TaCuAl2 (I4/mmm)

This crystal was built from TaNiAl2 (I4/mmm; itself made from TaAl3 by substitution) by replacing Ni by Cu.

VASP relaxed the cell in PBE, with PBE PAW potentials (Al, Cu, Ta_pv), a 500 eV cutoff, Gaussian smearing of 0.1 eV. A copy was also relaxed with the machine-learned potential PET-OMat-S.

Computing times, on virtual CPUs of a shared server
Method | k-points | One run
PBE (VASP) | 10×10×10 | 62 s on 1 CPU
PET-OMat-S | n/a | under 1 s on 1 CPU
One run is the wall time to compute the 4-atom cell from scratch, at fixed geometry with those k-points, plus any analysis of its bands, orbitals and charges, which differs between methods.

A machine-learned potential finds that this structure, once disturbed, distorts and gains at least 17 meV per atom. The density of states is a broadened average over interpolated bands, and can be 20% or more from the value at the Fermi level itself. The Fermi velocity is from interpolated bands, which at times puts it 10 to 20% too low.

The crystal is tetragonal (I4/mmm). Its primitive cell in extended XYZ format, in Å:
4
Lattice="0 -3.8121 0 -3.8121 0 0 1.906 -1.906 -4.2925" pbc="T T T"
Al -1.906 -3.812 -2.146
Al 0 -1.906 -2.146
Cu -1.906 -1.906 0
Ta 0 0 0

Property | PBE | PET-OMat-S
Formation energy (eV/atom) | −0.014 | −0.027
Volume per atom (Å³) | 15.59 | 15.48
Bulk modulus (GPa) | n/a | 126
Density of states at E_F (states/eV per atom) | 1.10 | n/a
Mean Fermi velocity (10⁵ m/s) | 2.7 | n/a

It has no band gap in PBE, and the states at the Fermi level are mainly Ta d and Cu d. The force field EAM has no result, as it relaxes the parent to another structure.

At 0 K, PET-OMat-S finds it unstable, with imaginary vibration at the zone centre (down to 71i cm⁻¹).